Ca4CdCu3O8 (I4/mmm)

This crystal was derived from CaCuO2 (P4/mmm) by replacing 25% of the Cu by Cd in an ordered pattern.

Structure relaxed by r2SCAN in the program VASP. Relaxed separately: PBEsol (Quantum ESPRESSO) and the machine-learned potential MACE-MPA-0.

Computing times, on virtual CPUs of a shared AMD EPYC server
Method | k-points | One run
r2SCAN (VASP) | 7×7×7 | not given
PBEsol (Quantum ESPRESSO) | 7×7×7 | 3.2 min on 8 CPUs
MACE-MPA-0 | n/a | under 1 s on 1 CPU
PBEsol+DMFT (w2dynamics) | 6×6×6 | not given
One run is the wall time to compute the 16-atom cell from scratch, at fixed geometry with those k-points, plus any analysis of its bands, orbitals and charges, which differs between methods. DMFT's k-points and times are for primitive cells, which can have fewer atoms, and one run covers its bands and all the iterations of its loop.

The density of states is a broadened average over interpolated bands, and can be 20% or more from the value at the Fermi level itself.

Method | Formation energy (eV/atom) | Volume per atom (Å³) | Bulk modulus (GPa) | Density of states within 0.4 eV of E_F (states/eV per atom)
r2SCAN | −1.993 | 12.34 | n/a | 0.14
PBEsol | −1.835 | 12.09 | n/a | 0.14
MACE-MPA-0 | −1.890 | 12.71 | 116 | n/a

It has no band gap in r2SCAN, and the states at the Fermi level are mainly Cu d and O p. The hybrid HSE06 in the program VASP has no result, as it failed a test of convergence. Dynamical mean-field theory (PBEsol+DMFT in w2dynamics; U = 9.4 eV and J = 0.98 eV on Cu d; a static U of 8 eV on O p) describes the paramagnet at 600 K. Such results depend on U and J, and some true Mott insulators stay metals. The paramagnet is a Fermi liquid. It has a mass enhancement of 2.7 and no large unscreened d moment. These are doubtful, since the loop parted the Cu sites' d counts by 0.6 electrons, which may be an artefact of its fixed density.

At 0 K, MACE-MPA-0 finds it unstable, with imaginary vibration at the zone centre (down to 40i cm⁻¹).

The crystal is tetragonal (I4/mmm). Its primitive cell in POSCAR format:
Ca4CdCu3O8
1.0
-3.9593 -3.9593 -3.1479
3.9593 3.9593 -3.1479
3.9593 -3.9593 -3.1479
O Ca Cd Cu
8 4 1 3
Direct
0.7667 0 0.7333
0.7541 0.5 0.2459
0.2333 0 0.2667
0.2459 0.5 0.7541
0.5 0.7333 0.2667
0.5 0.2667 0.7333
0 0.7459 0.7541
0 0.2541 0.2459
0 0 0
0 0.5 0.5
0.5 0 0.5
0.5 0.5 0
0.5 0 0
0.5 0.5 0.5
0 0 0.5
0 0.5 0